Relaxed structures: SnCuO2

A uniaxial stress strained a sheet of SnCuO2 in its plane, at right angles to a shortest lattice vector. Positive strain is tensile. The atoms and the rest of the lattice relaxed, so that the only stress is the imposed one.

A sheet of SnCuO2, +1.5% uniaxial strain in its plane, at right angles to a shortest lattice vector, relaxed in PBE (GPAW):
4
Lattice="0 3.8084 0 -3.9019 0 0 0 0 14.5221" pbc="T T F"
Cu -1.951 1.904 6.488
O 0 1.904 6.819
O -1.951 0 6.879
Sn 0 0 8.023

A sheet of SnCuO2, +3% uniaxial strain in its plane, at right angles to a shortest lattice vector, relaxed in PBE (GPAW):
4
Lattice="0 3.782 0 -3.9596 0 0 0 0 14.5221" pbc="T T F"
Cu -1.98 1.891 6.497
O 0 1.891 6.799
O -1.98 0 6.899
Sn 0 0 8.014

A sheet of SnCuO2, +4.5% uniaxial strain in its plane, at right angles to a shortest lattice vector, relaxed in PBE (GPAW):
4
Lattice="0 3.7594 0 -4.0172 0 0 0 0 14.5221" pbc="T T F"
Cu -2.009 1.88 6.505
O 0 1.88 6.783
O -2.009 0 6.916
Sn 0 0 8.005

A sheet of SnCuO2, +4.5% uniaxial strain in its plane, at right angles to a shortest lattice vector, other dimensions held, relaxed in PBE (GPAW):
4
Lattice="0 3.8442 0 -4.0172 0 0 0 0 14.5221" pbc="T T F"
Cu -2.009 1.922 6.528
O 0 1.922 6.807
O -2.009 0 6.894
Sn 0 0 7.979
